Relaxed structures: NaRhF6

In NaRhF6, every F atom was replaced by Cl or Br. Each began in the structure of NaRhF6, and the atoms and the lattice relaxed within its symmetry.

NaRhF6 (R-3), spin-polarized, relaxed in rMS-RPBEl (VASP) (doubtful: it relaxed to a cell whose proportions differ from the given one's by over 8%):
{"group": "R-3", "cell": {"a": 5.821, "c": 14.929}, "sites": [["F", "18f", 0.0447, 0.4367, 0.24], ["Na", "3a", 0, 0, 0], ["Rh", "3b", 0, 0, 0.5]]}

NaRhF6 (R-3), spin-polarized, relaxed in WC (SIESTA):
{"group": "R-3", "cell": {"a": 5.211, "c": 14.755}, "sites": [["F", "18f", 0.0153, 0.714, 0.4263], ["Na", "3a", 0, 0, 0], ["Rh", "3b", 0, 0, 0.5]]}

NaRhCl6 (R-3), relaxed in rMS-RPBEl (VASP):
{"group": "R-3", "cell": {"a": 6.681, "c": 17.235}, "sites": [["Cl", "18f", 0.0323, 0.4, 0.0903], ["Na", "3a", 0, 0, 0], ["Rh", "3b", 0, 0, 0.5]]}

NaRhCl6 (R-3), relaxed in HSE06 (our DFT code):
{"group": "R-3", "cell": {"a": 6.431, "c": 16.006}, "sites": [["Cl", "18f", 0.0167, 0.6197, 0.0866], ["Na", "3a", 0, 0, 0], ["Rh", "3b", 0, 0, 0.5]]}

NaRhCl6 (R-3), relaxed in WC (SIESTA):
{"group": "R-3", "cell": {"a": 6.228, "c": 16.047}, "sites": [["Cl", "18f", 0.0013, 0.3943, 0.9132], ["Na", "3a", 0, 0, 0], ["Rh", "3b", 0, 0, 0.5]]}

NaRhBr6 (R-3), unstable to distortion according to a learned potential, relaxed in rMS-RPBEl (VASP):
{"group": "R-3", "cell": {"a": 7.14, "c": 17.341}, "sites": [["Br", "18f", 0.0254, 0.6218, 0.087], ["Na", "3a", 0, 0, 0], ["Rh", "3b", 0, 0, 0.5]]}

NaRhBr6 (R-3), unstable to distortion according to a learned potential, relaxed in HSE06 (our DFT code):
{"group": "R-3", "cell": {"a": 6.845, "c": 16.53}, "sites": [["Br", "18f", 0.0103, 0.6151, 0.0856], ["Na", "3a", 0, 0, 0], ["Rh", "3b", 0, 0, 0.5]]}

NaRhBr6 (R-3), unstable to distortion according to a learned potential, relaxed in WC (SIESTA):
{"group": "R-3", "cell": {"a": 6.628, "c": 16.691}, "sites": [["Br", "18f", 0.0047, 0.3918, 0.9138], ["Na", "3a", 0, 0, 0], ["Rh", "3b", 0, 0, 0.5]]}
